Relaxed structures: BeSnAs2

Films of BeSnAs2 with (110) faces were cut to different thicknesses. Each has the bulk's composition, and bare surfaces. The in-plane lattice was held at the bulk's, and all atoms relaxed.

The (110) surface of BeSnAs2 (I-42d), 4.0 Å film, relaxed in r2SCAN:
8
Lattice="6.9005 -0.0073 0 -2.3312 6.4948 0 0 0 15.418" pbc="T T F"
As 4.473 4.417 6.46
As 2.052 0.691 6.598
Sn 2.474 3.051 7.38
Be -2.169 6.442 7.476
Be 1.282 6.438 7.942
Sn -0.976 3.054 8.038
As 5.503 0.688 8.82
As 1.023 4.421 8.958

The (110) surface of BeSnAs2 (I-42d), 4.0 Å film, relaxed in PBEsol:
8
Lattice="6.8706 -0.0136 0 -2.3271 6.4646 0 0 0 15.418" pbc="T T F"
As 4.463 4.407 6.449
As 2.019 0.678 6.583
Sn 2.479 3.028 7.392
Be -2.174 6.409 7.5
Be 1.261 6.402 7.918
Sn -0.956 3.035 8.026
As 5.455 0.671 8.835
As 1.028 4.413 8.969

The (110) surface of BeSnAs2 (I-42d), 7.9 Å film, relaxed in r2SCAN:
16
Lattice="6.9005 -0.0073 0 -2.3312 6.4948 0 0 0 19.3695" pbc="T T F"
As 4.67 4.23 6.416
As 2.224 0.591 6.606
Sn 2.446 3.067 7.102
Be -2.115 6.352 7.182
As 5.542 0.689 8.488
Be 3.33 0.121 8.576
Sn 5.657 3.297 8.66
As 1.138 4.352 8.929
As 2.303 1.105 10.44
Sn 6.823 0.05 10.71
Be 2.165 3.368 10.794
As 4.376 3.936 10.882
Be -0.949 3.104 12.188
Sn 1.281 6.314 12.268
As 1.059 3.839 12.763
As 5.836 0.982 12.953

The (110) surface of BeSnAs2 (I-42d), 7.9 Å film, relaxed in PBEsol:
16
Lattice="6.8706 -0.0136 0 -2.3271 6.4646 0 0 0 19.3695" pbc="T T F"
As 4.661 4.207 6.422
As 2.216 0.572 6.615
Sn 2.444 3.047 7.142
Be -2.105 6.31 7.221
As 5.497 0.669 8.48
Be 3.298 0.13 8.582
Sn 5.628 3.275 8.675
As 1.132 4.355 8.957
As 2.296 1.122 10.413
Sn 6.792 0.043 10.694
Be 2.135 3.363 10.788
As 4.334 3.901 10.889
Be -0.941 3.077 12.148
Sn 1.28 6.279 12.227
As 1.053 3.804 12.754
As 5.825 0.975 12.948

The (110) surface of BeSnAs2 (I-42d), 11.9 Å film, relaxed in r2SCAN:
24
Lattice="6.9005 -0.0073 0 -2.3312 6.4948 0 0 0 23.321" pbc="T T F"
As 4.695 4.21 6.414
As 2.26 0.552 6.599
Sn 2.486 3.02 7.089
Be -2.086 6.334 7.179
As 5.563 0.676 8.475
Be 3.359 0.092 8.591
Sn 5.684 3.282 8.659
As 1.166 4.326 8.894
As 2.359 1.029 10.431
Sn 6.838 0.049 10.687
Be 2.226 3.297 10.688
As 4.405 3.932 10.866
As 0.955 3.936 12.455
Sn 3.387 0.053 12.634
Be 5.676 3.293 12.633
As 5.809 1.025 12.89
As 4.616 4.322 14.427
Be 6.809 0.088 14.73
Sn 2.234 3.285 14.662
As 2.113 0.679 14.846
Be 1.364 6.33 16.142
Sn -0.964 3.023 16.232
As 5.71 0.548 16.722
As 1.245 4.214 16.907

The (110) surface of BeSnAs2 (I-42d), 11.9 Å film, relaxed in PBEsol:
24
Lattice="6.8706 -0.0136 0 -2.3271 6.4646 0 0 0 23.321" pbc="T T F"
As 4.684 4.19 6.434
As 2.254 0.527 6.622
Sn 2.485 2.995 7.142
Be -2.075 6.293 7.236
As 5.52 0.656 8.482
Be 3.333 0.095 8.605
Sn 5.655 3.261 8.685
As 1.163 4.325 8.929
As 2.352 1.036 10.419
Sn 6.804 0.046 10.694
Be 2.211 3.282 10.687
As 4.372 3.901 10.887
As 0.937 3.908 12.434
Sn 3.368 0.053 12.627
Be 5.646 3.275 12.634
As 5.787 1.029 12.902
As 4.598 4.318 14.392
Sn 2.22 3.268 14.636
Be 6.769 0.088 14.716
As 2.085 0.663 14.839
Be 1.36 6.286 16.085
Sn -0.95 3.002 16.179
As 5.69 0.52 16.699
As 1.249 4.197 16.887

The (110) surface of BeSnAs2 (I-42d), 15.8 Å film, relaxed in r2SCAN:
32
Lattice="6.9005 -0.0073 0 -2.3312 6.4948 0 0 0 27.2725" pbc="T T F"
As 4.711 4.193 6.405
As 2.274 0.539 6.591
Sn 2.501 3.006 7.081
Be -2.072 6.317 7.168
As 5.577 0.661 8.463
Be 3.372 0.08 8.585
Sn 5.699 3.267 8.654
As 1.18 4.313 8.887
As 2.374 1.017 10.427
Sn 6.857 0.028 10.667
Be 2.242 3.286 10.68
As 4.423 3.915 10.863
As 0.964 3.933 12.441
Sn 3.402 0.047 12.632
Be 5.692 3.277 12.642
As 5.822 1.015 12.857
As 4.656 4.263 14.415
Be 6.858 0.029 14.631
Sn 2.236 3.295 14.64
As 2.13 0.686 14.832
As 5.589 0.668 16.41
Be 3.408 0.039 16.593
Sn 5.691 3.276 16.605
As 1.208 4.265 16.845
As 2.346 1.066 18.386
Sn 6.864 0.019 18.619
Be 2.207 3.327 18.688
As 4.411 3.909 18.81
Be -0.907 3.07 20.105
Sn 1.335 6.253 20.191
As 1.109 3.786 20.682
As 5.877 0.946 20.867

The (110) surface of BeSnAs2 (I-42d), 15.8 Å film, relaxed in PBEsol:
32
Lattice="6.8706 -0.0136 0 -2.3271 6.4646 0 0 0 27.2725" pbc="T T F"
As 4.701 4.171 6.436
As 2.27 0.513 6.626
Sn 2.5 2.982 7.146
Be -2.06 6.275 7.234
As 5.535 0.64 8.48
Be 3.347 0.084 8.61
Sn 5.67 3.244 8.691
As 1.177 4.313 8.935
As 2.367 1.025 10.427
Sn 6.824 0.023 10.683
Be 2.226 3.272 10.693
As 4.389 3.881 10.896
As 0.947 3.905 12.434
Sn 3.384 0.049 12.637
Be 5.664 3.256 12.649
As 5.803 1.018 12.877
As 4.639 4.251 14.395
Be 6.828 0.024 14.624
Sn 2.221 3.281 14.636
As 2.11 0.673 14.839
As 5.553 0.649 16.377
Be 3.39 0.04 16.58
Sn 5.661 3.255 16.589
As 1.204 4.258 16.845
As 2.34 1.08 18.338
Sn 6.834 0.012 18.581
Be 2.183 3.316 18.663
As 4.371 3.872 18.793
Be -0.896 3.042 20.038
Sn 1.336 6.214 20.126
As 1.106 3.746 20.647
As 5.864 0.939 20.837
